Relaxed structures: BaZrO3

The amount of Ca in BaZrO3 was varied, by putting it in place of one Zr atom in cells of 60, 40 and 20 atoms. In each cell the atoms and the lattice relaxed.

Ca substituting for Zr in BaZrO3 (I4/mcm), 8.33% Ca, spin-polarized, relaxed in r2SCAN (our DFT code):
{"group": "P-1", "cell": {"a": 10.348, "b": 10.348, "c": 10.359, "alpha": 99.66, "beta": 99.65, "gamma": 119.95}, "sites": [["Ba", "2i", 0.0405, 0.7128, 0.1229], ["Ba", "2i", 0.1227, 0.1226, 0.3686], ["Ba", "2i", 0.2085, 0.5417, 0.6253], ["Ba", "2i", 0.2868, 0.9591, 0.8769], ["Ba", "2i", 0.3689, 0.3689, 0.1224], ["Ba", "2i", 0.4585, 0.7917, 0.3752], ["Ca", "1a", 0, 0, 0], ["O", "2i", 0.0421, 0.1987, 0.614], ["O", "2i", 0.043, 0.7044, 0.6235], ["O", "2i", 0.058, 0.2242, 0.1422], ["O", "2i", 0.1136, 0.6272, 0.3673], ["O", "2i", 0.127, 0.6343, 0.8826], ["O", "2i", 0.1318, 0.1344, 0.8668], ["O", "2i", 0.209, 0.5442, 0.1254], ["O", "2i", 0.2201, 0.0307, 0.123], ["O", "2i", 0.2214, 0.0449, 0.6311], ["O", "2i", 0.2831, 0.4597, 0.8661], ["O", "2i", 0.2928, 0.9595, 0.3763], ["O", "2i", 0.2946, 0.4732, 0.3847], ["O", "2i", 0.3697, 0.8626, 0.6151], ["O", "2i", 0.3779, 0.3758, 0.6228], ["O", "2i", 0.3915, 0.8772, 0.1343], ["O", "2i", 0.4495, 0.2907, 0.3681], ["O", "2i", 0.4537, 0.792, 0.8741], ["O", "2i", 0.4634, 0.3064, 0.8817], ["Zr", "1h", 0.5, 0.5, 0.5], ["Zr", "2i", 0.0836, 0.4194, 0.2507], ["Zr", "2i", 0.1659, 0.8339, 0.5], ["Zr", "2i", 0.2519, 0.252, 0.7484], ["Zr", "2i", 0.3337, 0.6669, 0.0003], ["Zr", "2i", 0.4194, 0.0833, 0.2504]]}

Ca substituting for Zr in BaZrO3 (I4/mcm), 8.33% Ca, spin-polarized, relaxed in PBEsol (our DFT code):
{"group": "P-1", "cell": {"a": 10.267, "b": 10.267, "c": 10.299, "alpha": 99.79, "beta": 99.79, "gamma": 119.79}, "sites": [["Ba", "2i", 0.0403, 0.7122, 0.1234], ["Ba", "2i", 0.1226, 0.1227, 0.3691], ["Ba", "2i", 0.2083, 0.5418, 0.6254], ["Ba", "2i", 0.2872, 0.9593, 0.8765], ["Ba", "2i", 0.3697, 0.3696, 0.1223], ["Ba", "2i", 0.4584, 0.7919, 0.3753], ["Ca", "1a", 0, 0, 0], ["O", "2i", 0.0401, 0.1902, 0.6098], ["O", "2i", 0.0424, 0.7058, 0.624], ["O", "2i", 0.0739, 0.228, 0.1496], ["O", "2i", 0.1031, 0.6241, 0.362], ["O", "2i", 0.1299, 0.6462, 0.888], ["O", "2i", 0.1331, 0.1323, 0.8669], ["O", "2i", 0.2074, 0.5457, 0.1254], ["O", "2i", 0.2155, 0.0147, 0.1151], ["O", "2i", 0.2306, 0.0476, 0.6348], ["O", "2i", 0.2734, 0.4571, 0.8621], ["O", "2i", 0.294, 0.9583, 0.3762], ["O", "2i", 0.2978, 0.4854, 0.3912], ["O", "2i", 0.3673, 0.8522, 0.6102], ["O", "2i", 0.3768, 0.3773, 0.6231], ["O", "2i", 0.4038, 0.8807, 0.1397], ["O", "2i", 0.4369, 0.2871, 0.362], ["O", "2i", 0.4553, 0.7903, 0.8739], ["O", "2i", 0.4664, 0.3164, 0.8855], ["Zr", "1h", 0.5, 0.5, 0.5], ["Zr", "2i", 0.0839, 0.4188, 0.2506], ["Zr", "2i", 0.1662, 0.8337, 0.5], ["Zr", "2i", 0.2519, 0.252, 0.7485], ["Zr", "2i", 0.3336, 0.6674, 0.0006], ["Zr", "2i", 0.4186, 0.0832, 0.2501]]}

Ca substituting for Zr in BaZrO3 (I4/mcm), 12.5% Ca, spin-polarized, relaxed in r2SCAN (our DFT code):
{"group": "I4/m", "cell": {"a": 8.444, "c": 16.991}, "sites": [["Ba", "16i", 0.2464, 0.7534, 0.1248], ["Ca", "2a", 0, 0, 0], ["O", "4e", 0, 0, 0.1338], ["O", "4e", 0, 0, 0.3773], ["O", "8g", 0, 0.5, 0.1257], ["O", "8h", 0.0231, 0.2492, 0.5], ["O", "8h", 0.0258, 0.262, 0], ["O", "16i", 0.012, 0.749, 0.253], ["Zr", "2b", 0, 0, 0.5], ["Zr", "4c", 0, 0.5, 0], ["Zr", "4d", 0, 0.5, 0.25], ["Zr", "4e", 0, 0, 0.2524]]}

Ca substituting for Zr in BaZrO3 (I4/mcm), 12.5% Ca, spin-polarized, relaxed in PBEsol (our DFT code):
{"group": "I4/m", "cell": {"a": 8.376, "c": 16.909}, "sites": [["Ba", "16i", 0.2465, 0.753, 0.1248], ["Ca", "2a", 0, 0, 0], ["O", "4e", 0, 0, 0.1334], ["O", "4e", 0, 0, 0.3773], ["O", "8g", 0, 0.5, 0.1256], ["O", "8h", 0.0339, 0.2492, 0.5], ["O", "8h", 0.0378, 0.2619, 0], ["O", "16i", 0.023, 0.749, 0.2532], ["Zr", "2b", 0, 0, 0.5], ["Zr", "4c", 0, 0.5, 0], ["Zr", "4d", 0, 0.5, 0.25], ["Zr", "4e", 0, 0, 0.2523]]}

Ca substituting for Zr in BaZrO3 (I4/mcm), 25% Ca, spin-polarized, relaxed in r2SCAN (our DFT code):
{"group": "P4/m", "cell": {"a": 5.993, "c": 8.59}, "sites": [["Ba", "4i", 0, 0.5, 0.2569], ["Ca", "1a", 0, 0, 0], ["O", "2g", 0, 0, 0.2627], ["O", "2h", 0.5, 0.5, 0.2527], ["O", "4j", 0.2061, 0.6786, 0], ["O", "4k", 0.2377, 0.265, 0.5], ["Zr", "1b", 0, 0, 0.5], ["Zr", "1c", 0.5, 0.5, 0], ["Zr", "1d", 0.5, 0.5, 0.5]]}

Ca substituting for Zr in BaZrO3 (I4/mcm), 25% Ca, spin-polarized, relaxed in PBEsol (our DFT code):
{"group": "P4/m", "cell": {"a": 5.949, "c": 8.523}, "sites": [["Ba", "4i", 0, 0.5, 0.2531], ["Ca", "1a", 0, 0, 0], ["O", "2g", 0, 0, 0.2619], ["O", "2h", 0.5, 0.5, 0.2527], ["O", "4j", 0.2047, 0.6785, 0], ["O", "4k", 0.2294, 0.2731, 0.5], ["Zr", "1b", 0, 0, 0.5], ["Zr", "1c", 0.5, 0.5, 0], ["Zr", "1d", 0.5, 0.5, 0.5]]}

Ca substituting for Zr in BaZrO3 (I4/mcm), 25% Ca, spin-polarized, relaxed in LDA (Quantum ESPRESSO):
{"group": "P4/m", "cell": {"a": 5.896, "c": 8.439}, "sites": [["Ba", "4i", 0, 0.5, 0.2514], ["Ca", "1a", 0, 0, 0], ["O", "2g", 0, 0, 0.2611], ["O", "2h", 0.5, 0.5, 0.2523], ["O", "4j", 0.2093, 0.6862, 0], ["O", "4k", 0.2273, 0.275, 0.5], ["Zr", "1b", 0, 0, 0.5], ["Zr", "1c", 0.5, 0.5, 0], ["Zr", "1d", 0.5, 0.5, 0.5]]}
